Relaxed structures: KNbO3

In KNbO3, one Nb atom in 7 was replaced by Ge, Sn or Bi. All runs used one cell of 35 atoms, in which the atoms and the lattice relaxed.

Ge substituting for Nb in KNbO3 (R3m), 1 in 7, spin-polarized, relaxed in r2SCAN:
{"group": "R-3", "cell": {"a": 14.86, "c": 6.878}, "sites": [["Ge", "3b", 0, 0, 0.5], ["K", "3a", 0, 0, 0], ["K", "18f", 0.0473, 0.2395, 0.6692], ["Nb", "18f", 0.0427, 0.2313, 0.1796], ["O", "9e", 0, 0.5, 0], ["O", "18f", 0.0232, 0.1153, 0.3391], ["O", "18f", 0.0246, 0.6187, 0.3315], ["O", "18f", 0.0701, 0.8569, 0.9999]]}

Ge substituting for Nb in KNbO3 (R3m), 1 in 7, spin-polarized, relaxed in PBEsol (doubtful):
{"group": "R-3", "cell": {"a": 14.825, "c": 6.86}, "sites": [["Ge", "3b", 0, 0, 0.5], ["K", "3a", 0, 0, 0], ["K", "18f", 0.0473, 0.2393, 0.6689], ["Nb", "18f", 0.0433, 0.2321, 0.1781], ["O", "9e", 0, 0.5, 0], ["O", "18f", 0.0231, 0.1158, 0.3383], ["O", "18f", 0.0238, 0.6184, 0.3309], ["O", "18f", 0.0708, 0.8573, 0.0001]]}

Sn substituting for Nb in KNbO3 (R3m), 1 in 7, spin-polarized, relaxed in r2SCAN:
{"group": "R3", "cell": {"a": 15.03, "c": 6.963}, "sites": [["K", "3a", 0, 0, 0.0076], ["K", "9b", 0.0471, 0.2389, 0.6707], ["K", "9b", 0.1433, 0.7146, 0.0034], ["Nb", "9b", 0.045, 0.2342, 0.1667], ["Nb", "9b", 0.1421, 0.7136, 0.4934], ["O", "9b", 0.0232, 0.6195, 0.3476], ["O", "9b", 0.0242, 0.1228, 0.3401], ["O", "9b", 0.0699, 0.3559, 0.0128], ["O", "9b", 0.0733, 0.8573, 0.0124], ["O", "9b", 0.1206, 0.0975, 0.6826], ["O", "9b", 0.1663, 0.8314, 0.3471], ["O", "9b", 0.1901, 0.4514, 0.6791], ["Sn", "3a", 0, 0, 0.5057]]}

Sn substituting for Nb in KNbO3 (R3m), 1 in 7, spin-polarized, relaxed in PBEsol:
{"group": "R3", "cell": {"a": 14.985, "c": 6.938}, "sites": [["K", "3a", 0, 0, 0.9921], ["K", "9b", 0.0479, 0.8099, 0.6623], ["K", "9b", 0.1417, 0.4279, 0.995], ["Nb", "9b", 0.0474, 0.809, 0.169], ["Nb", "9b", 0.1439, 0.4314, 0.4978], ["O", "9b", 0.0009, 0.5013, 0.988], ["O", "9b", 0.0227, 0.403, 0.3221], ["O", "9b", 0.0231, 0.9019, 0.3173], ["O", "9b", 0.0699, 0.7138, 0.9871], ["O", "9b", 0.0726, 0.2158, 0.9887], ["O", "9b", 0.1229, 0.024, 0.6613], ["O", "9b", 0.1903, 0.7399, 0.656], ["Sn", "3a", 0, 0, 0.4934]]}

Bi substituting for Nb in KNbO3 (R3m), 1 in 7, relaxed in r2SCAN:
{"group": "R3", "cell": {"a": 15.083, "c": 6.996}, "sites": [["Bi", "3a", 0, 0, 0.4944], ["K", "3a", 0, 0, 0.9917], ["K", "9b", 0.0484, 0.8109, 0.6646], ["K", "9b", 0.1413, 0.4279, 0.9985], ["Nb", "9b", 0.0505, 0.8074, 0.1696], ["Nb", "9b", 0.1434, 0.4299, 0.5117], ["O", "9b", 0.0017, 0.5029, 0.9855], ["O", "9b", 0.0212, 0.4023, 0.3172], ["O", "9b", 0.0218, 0.9006, 0.3122], ["O", "9b", 0.0695, 0.714, 0.9859], ["O", "9b", 0.0729, 0.2158, 0.9877], ["O", "9b", 0.1243, 0.0237, 0.6577], ["O", "9b", 0.1912, 0.7412, 0.6535]]}

Bi substituting for Nb in KNbO3 (R3m), 1 in 7, relaxed in PBEsol:
{"group": "R3", "cell": {"a": 15.039, "c": 6.97}, "sites": [["Bi", "3a", 0, 0, 0.493], ["K", "3a", 0, 0, 0.9919], ["K", "9b", 0.0483, 0.8106, 0.6636], ["K", "9b", 0.1415, 0.428, 0.9975], ["Nb", "9b", 0.0516, 0.8079, 0.1652], ["Nb", "9b", 0.1435, 0.429, 0.5096], ["O", "9b", 0.0009, 0.502, 0.9872], ["O", "9b", 0.0214, 0.402, 0.3186], ["O", "9b", 0.0216, 0.8998, 0.3123], ["O", "9b", 0.069, 0.714, 0.9872], ["O", "9b", 0.0734, 0.2164, 0.9886], ["O", "9b", 0.1243, 0.0232, 0.6599], ["O", "9b", 0.1909, 0.741, 0.6551]]}
